Relaxed structures: Ti3TaSi8

One point defect at a time was put into Ti3TaSi8: Si vacancy (site 1 of 6); C interstitial. The perfect cell has 24 atoms. Its lattice was held, and the atoms relaxed.

A neutral Si vacancy (site 1 of 6) in Ti3TaSi8 (Cm), 24-atom cell, relaxed in PBEsol (VASP):
23
Lattice="-7.0364 0 -0.0009 0 -7.1571 0 1.76 3.5786 6.7196" pbc="T T T"
Si -0.892 -5.551 0.54
Si -0.892 -1.606 0.54
Si -4.397 -5.335 0.787
Si -4.397 -1.822 0.787
Ti -6.205 -3.579 1.38
Ta -2.584 -3.579 1.404
Ta -6.118 0 1.43
Ti -2.677 0 1.413
Si -4.426 -3.579 3.426
Si -0.847 -3.579 3.432
Si -2.627 -1.785 3.383
Si 0.873 -1.817 3.413
Si -4.387 0 3.415
Si -0.887 0 3.393
Si -2.627 1.785 3.383
Si 0.873 1.817 3.413
Ti -4.369 -1.777 5.363
Ti -0.906 -1.753 5.369
Ti -4.369 1.777 5.363
Ti -0.906 1.753 5.369
Si -2.62 -3.579 5.929
Si -2.656 0 5.856
Si 0.899 0 5.949

A neutral C interstitial in Ti3TaSi8 (Cm), 24-atom cell, relaxed in PBEsol (VASP):
25
Lattice="-7.0364 0 -0.0009 0 -7.1571 0 1.76 3.5786 6.7196" pbc="T T T"
Si -4.348 -5.365 0.681
Si -1.076 -5.359 0.688
Si -4.562 -1.791 0.742
Si -0.858 -1.797 0.755
Ti -6.23 -3.803 1.315
Ti -2.709 -0.069 1.341
Ta -6.231 0.255 1.318
Ta -2.71 -3.514 1.372
C -6.227 -1.824 1.664
Si -2.703 -5.381 3.325
Si -2.712 -1.768 3.34
Si -4.439 0.035 3.349
Si -0.979 0.035 3.347
Si 0.802 -5.338 3.406
Si -4.442 -3.613 3.375
Si -0.976 -3.615 3.378
Si 0.81 -1.814 3.497
Ti -4.464 -1.795 5.266
Ti -0.948 -1.777 5.272
Ti -4.448 1.793 5.268
Ti -0.961 1.776 5.294
Si -2.701 -3.596 5.839
Si -2.729 0.014 5.84
Si 0.837 0.021 5.843
Si 0.808 -3.602 5.872
